Relaxed structures: Bi5SbSe4Te5

The amount of I in Bi5SbSe4Te5 was varied, by putting it in place of one Se atom (site 3 of 4) in cells of 45 and 15 atoms. In each cell the atoms and the lattice relaxed.

Bi5SbSe4Te5 (P3m1), relaxed in PBE+D3(BJ) (VASP):
{"group": "P3m1", "cell": {"a": 4.26, "c": 29.326}, "sites": [["Bi", "1a", 0, 0, 0.4032], ["Bi", "1a", 0, 0, 0.5868], ["Bi", "1b", "1/3", "2/3", 0.0697], ["Bi", "1c", "2/3", "1/3", 0.7294], ["Bi", "1c", "2/3", "1/3", 0.9273], ["Sb", "1b", "1/3", "2/3", 0.2804], ["Se", "1b", "1/3", "2/3", 0.4545], ["Se", "1b", "1/3", "2/3", 0.8755], ["Se", "1c", "2/3", "1/3", 0.3391], ["Se", "1c", "2/3", "1/3", 0.5355], ["Te", "1a", 0, 0, 0.2215], ["Te", "1a", 0, 0, 0.7905], ["Te", "1a", 0, 0, 0.998], ["Te", "1b", "1/3", "2/3", 0.6577], ["Te", "1c", "2/3", "1/3", 0.131]]}

Bi5SbSe4Te5 (P3m1), relaxed in optB88-vdW (SIESTA):
{"group": "P3m1", "cell": {"a": 4.359, "c": 30.125}, "sites": [["Bi", "1a", 0, 0, 0.4044], ["Bi", "1a", 0, 0, 0.5873], ["Bi", "1b", "1/3", "2/3", 0.0681], ["Bi", "1c", "2/3", "1/3", 0.7283], ["Bi", "1c", "2/3", "1/3", 0.9274], ["Sb", "1b", "1/3", "2/3", 0.2813], ["Se", "1b", "1/3", "2/3", 0.4547], ["Se", "1b", "1/3", "2/3", 0.8767], ["Se", "1c", "2/3", "1/3", 0.3407], ["Se", "1c", "2/3", "1/3", 0.537], ["Te", "1a", 0, 0, 0.2233], ["Te", "1a", 0, 0, 0.788], ["Te", "1a", 0, 0, 0.9973], ["Te", "1b", "1/3", "2/3", 0.6574], ["Te", "1c", "2/3", "1/3", 0.128]]}

I substituting for Se (site 3 of 4) in Bi5SbSe4Te5 (P3m1), 8.33% I, relaxed in r2SCAN+D3(BJ) (VASP):
{"group": "P31m", "cell": {"a": 7.474, "c": 30.179}, "sites": [["Bi", "1a", 0, 0, 0.933], ["Bi", "2b", "1/3", "2/3", 0.9329], ["Bi", "3c", 0, 0.3334, 0.408], ["Bi", "3c", 0, 0.359, 0.605], ["Bi", "3c", 0, 0.6667, 0.0703], ["Bi", "3c", 0, 0.6673, 0.27], ["I", "1a", 0, 0, 0.5459], ["Sb", "1a", 0, 0, 0.7237], ["Sb", "2b", "1/3", "2/3", 0.7203], ["Se", "1a", 0, 0, 0.1184], ["Se", "2b", "1/3", "2/3", 0.1184], ["Se", "2b", "1/3", "2/3", 0.5543], ["Se", "3c", 0, 0.6627, 0.4561], ["Se", "3c", 0, 0.6674, 0.6624], ["Te", "1a", 0, 0, 0.339], ["Te", "2b", "1/3", "2/3", 0.3397], ["Te", "3c", 0, 0.3332, 0.2122], ["Te", "3c", 0, 0.3335, 0.0017], ["Te", "3c", 0, 0.3345, 0.7757], ["Te", "3c", 0, 0.6669, 0.875]]}

I substituting for Se (site 3 of 4) in Bi5SbSe4Te5 (P3m1), 8.33% I, relaxed in PBE+D3(BJ) (VASP):
{"group": "P31m", "cell": {"a": 7.46, "c": 29.221}, "sites": [["Bi", "1a", 0, 0, 0.9305], ["Bi", "2b", "1/3", "2/3", 0.9304], ["Bi", "3c", 0, 0.3326, 0.4096], ["Bi", "3c", 0, 0.3587, 0.6043], ["Bi", "3c", 0, 0.6666, 0.0714], ["Bi", "3c", 0, 0.667, 0.2679], ["I", "1a", 0, 0, 0.5443], ["Sb", "1a", 0, 0, 0.7256], ["Sb", "2b", "1/3", "2/3", 0.7226], ["Se", "1a", 0, 0, 0.1221], ["Se", "2b", "1/3", "2/3", 0.1222], ["Se", "2b", "1/3", "2/3", 0.5509], ["Se", "3c", 0, 0.6617, 0.4602], ["Se", "3c", 0, 0.6708, 0.6638], ["Te", "1a", 0, 0, 0.3387], ["Te", "2b", "1/3", "2/3", 0.3395], ["Te", "3c", 0, 0.3332, 0.2075], ["Te", "3c", 0, 0.3335, 0.001], ["Te", "3c", 0, 0.3355, 0.7806], ["Te", "3c", 0, 0.6671, 0.8696]]}

I substituting for Se (site 3 of 4) in Bi5SbSe4Te5 (P3m1), 8.33% I, relaxed in optB88-vdW (SIESTA):
{"group": "P31m", "cell": {"a": 7.629, "c": 30.053}, "sites": [["Bi", "1a", 0, 0, 0.9324], ["Bi", "2b", "1/3", "2/3", 0.9323], ["Bi", "3c", 0, 0.3326, 0.4092], ["Bi", "3c", 0, 0.3583, 0.6023], ["Bi", "3c", 0, 0.6666, 0.0718], ["Bi", "3c", 0, 0.6671, 0.2691], ["I", "1a", 0, 0, 0.5433], ["Sb", "1a", 0, 0, 0.7247], ["Sb", "2b", "1/3", "2/3", 0.7215], ["Se", "1a", 0, 0, 0.1215], ["Se", "2b", "1/3", "2/3", 0.1216], ["Se", "2b", "1/3", "2/3", 0.55], ["Se", "3c", 0, 0.6619, 0.4588], ["Se", "3c", 0, 0.6686, 0.6613], ["Te", "1a", 0, 0, 0.3392], ["Te", "2b", "1/3", "2/3", 0.34], ["Te", "3c", 0, 0.3332, 0.21], ["Te", "3c", 0, 0.3334, 0.0021], ["Te", "3c", 0, 0.3345, 0.7784], ["Te", "3c", 0, 0.6669, 0.873]]}

I substituting for Se (site 3 of 4) in Bi5SbSe4Te5 (P3m1), 25% I, relaxed in r2SCAN+D3(BJ) (VASP):
15
Lattice="4.3712 0 0 -2.1856 3.7856 0 0 0 30.0486" pbc="T T T"
Bi 0 2.524 1.995
Te 2.186 1.262 3.728
Te 0 0 6.612
Sb 0 2.524 8.128
Se 2.186 1.262 10.068
Bi 0 0 11.533
I 0 2.524 13.523
Se 2.186 1.262 16.522
Bi 0 0 17.949
Te 0 2.524 19.985
Bi 2.186 1.262 22.063
Te 0 0 23.783
Se 0 2.524 26.539
Bi 2.186 1.262 27.954
Te 0 0 30.008

I substituting for Se (site 3 of 4) in Bi5SbSe4Te5 (P3m1), 25% I, relaxed in PBE+D3(BJ) (VASP):
15
Lattice="4.3688 0 0 -2.1844 3.7835 0 0 0 29.0883" pbc="T T T"
Bi 0 2.522 1.993
Te 2.184 1.261 3.753
Te 0 0 6.253
Sb 0 2.522 7.811
Se 2.184 1.261 9.677
Bi 0 0 11.157
I 0 2.522 13.14
Se 2.184 1.261 15.906
Bi 0 0 17.351
Te 0 2.522 19.372
Bi 2.184 1.261 21.43
Te 0 0 23.165
Se 0 2.522 25.593
Bi 2.184 1.261 27.028
Te 0 0 29.077

I substituting for Se (site 3 of 4) in Bi5SbSe4Te5 (P3m1), 25% I, relaxed in optB88-vdW (SIESTA):
15
Lattice="4.4634 0 0 -2.2317 3.8654 0 0 0 29.9193" pbc="T T T"
Bi 0 2.577 2
Te 2.232 1.288 3.766
Te 0 0 6.48
Sb 0 2.577 8.045
Se 2.232 1.288 10.061
Bi 0 0 11.572
I 0 2.577 13.576
Se 2.232 1.288 16.377
Bi 0 0 17.844
Te 0 2.577 19.896
Bi 2.232 1.288 22
Te 0 0 23.746
Se 0 2.577 26.333
Bi 2.232 1.288 27.786
Te 0 0 29.873
